Relaxed structures: Na2LiGaI4

In Na2LiGaI4, every Ga atom was replaced by Al or In. Each began in the structure of Na2LiGaI4, and the atoms and the lattice relaxed within its symmetry.

Na2LiGaI4 (I4/mmm), relaxed in HSE06 (our DFT code):
{"group": "I4/mmm", "cell": {"a": 6.472, "c": 12.694}, "sites": [["Ga", "2b", 0, 0, 0.5], ["I", "4c", 0, 0.5, 0], ["I", "4e", 0, 0, 0.2326], ["Li", "2a", 0, 0, 0], ["Na", "4d", 0, 0.5, 0.25]]}

Na2LiGaI4 (I4/mmm), relaxed in WC (GPAW):
{"group": "I4/mmm", "cell": {"a": 6.334, "c": 12.522}, "sites": [["Ga", "2b", 0, 0, 0.5], ["I", "4c", 0, 0.5, 0], ["I", "4e", 0, 0, 0.2368], ["Li", "2a", 0, 0, 0], ["Na", "4d", 0, 0.5, 0.25]]}

Na2LiGaI4 (I4/mmm), relaxed in SCAN (GPAW):
{"group": "I4/mmm", "cell": {"a": 6.414, "c": 12.675}, "sites": [["Ga", "2b", 0, 0, 0.5], ["I", "4c", 0, 0.5, 0], ["I", "4e", 0, 0, 0.2354], ["Li", "2a", 0, 0, 0], ["Na", "4d", 0, 0.5, 0.25]]}

Na2LiGaI4 (I4/mmm), relaxed in HISS+SOC (our DFT code):
{"group": "I4/mmm", "cell": {"a": 6.456, "c": 12.66}, "sites": [["Ga", "2b", 0, 0, 0.5], ["I", "4c", 0, 0.5, 0], ["I", "4e", 0, 0, 0.2328], ["Li", "2a", 0, 0, 0], ["Na", "4d", 0, 0.5, 0.25]]}

Na2LiAlI4 (I4/mmm), relaxed in PBEsol (our DFT code):
{"group": "I4/mmm", "cell": {"a": 6.333, "c": 12.535}, "sites": [["Al", "2b", 0, 0, 0.5], ["I", "4c", 0, 0.5, 0], ["I", "4e", 0, 0, 0.2351], ["Li", "2a", 0, 0, 0], ["Na", "4d", 0, 0.5, 0.25]]}

Na2LiAlI4 (I4/mmm), relaxed in r2SCAN (our DFT code):
{"group": "I4/mmm", "cell": {"a": 6.44, "c": 12.737}, "sites": [["Al", "2b", 0, 0, 0.5], ["I", "4c", 0, 0.5, 0], ["I", "4e", 0, 0, 0.2335], ["Li", "2a", 0, 0, 0], ["Na", "4d", 0, 0.5, 0.25]]}

Na2LiAlI4 (I4/mmm), relaxed in WC (GPAW):
{"group": "I4/mmm", "cell": {"a": 6.341, "c": 12.561}, "sites": [["Al", "2b", 0, 0, 0.5], ["I", "4c", 0, 0.5, 0], ["I", "4e", 0, 0, 0.2352], ["Li", "2a", 0, 0, 0], ["Na", "4d", 0, 0.5, 0.25]]}

Na2LiAlI4 (I4/mmm), relaxed in HISS+SOC (our DFT code):
{"group": "I4/mmm", "cell": {"a": 6.467, "c": 12.699}, "sites": [["Al", "2b", 0, 0, 0.5], ["I", "4c", 0, 0.5, 0], ["I", "4e", 0, 0, 0.2312], ["Li", "2a", 0, 0, 0], ["Na", "4d", 0, 0.5, 0.25]]}

Na2LiInI4 (I4/mmm), unstable to distortion according to a learned potential, relaxed in PBEsol (our DFT code):
{"group": "I4/mmm", "cell": {"a": 6.505, "c": 12.612}, "sites": [["I", "4c", 0, 0.5, 0], ["I", "4e", 0, 0, 0.2276], ["In", "2b", 0, 0, 0.5], ["Li", "2a", 0, 0, 0], ["Na", "4d", 0, 0.5, 0.25]]}

Na2LiInI4 (I4/mmm), unstable to distortion according to a learned potential, relaxed in r2SCAN (our DFT code):
{"group": "I4/mmm", "cell": {"a": 6.619, "c": 12.779}, "sites": [["I", "4c", 0, 0.5, 0], ["I", "4e", 0, 0, 0.2269], ["In", "2b", 0, 0, 0.5], ["Li", "2a", 0, 0, 0], ["Na", "4d", 0, 0.5, 0.25]]}

Na2LiInI4 (I4/mmm), unstable to distortion according to a learned potential, relaxed in WC (GPAW):
{"group": "I4/mmm", "cell": {"a": 6.504, "c": 12.633}, "sites": [["I", "4c", 0, 0.5, 0], ["I", "4e", 0, 0, 0.2283], ["In", "2b", 0, 0, 0.5], ["Li", "2a", 0, 0, 0], ["Na", "4d", 0, 0.5, 0.25]]}

Na2LiInI4 (I4/mmm), unstable to distortion according to a learned potential, relaxed in SCAN (GPAW):
{"group": "I4/mmm", "cell": {"a": 6.59, "c": 12.764}, "sites": [["I", "4c", 0, 0.5, 0], ["I", "4e", 0, 0, 0.2275], ["In", "2b", 0, 0, 0.5], ["Li", "2a", 0, 0, 0], ["Na", "4d", 0, 0.5, 0.25]]}

Na2LiInI4 (I4/mmm), unstable to distortion according to a learned potential, relaxed in HISS+SOC (our DFT code):
{"group": "I4/mmm", "cell": {"a": 6.631, "c": 12.745}, "sites": [["I", "4c", 0, 0.5, 0], ["I", "4e", 0, 0, 0.225], ["In", "2b", 0, 0, 0.5], ["Li", "2a", 0, 0, 0], ["Na", "4d", 0, 0.5, 0.25]]}
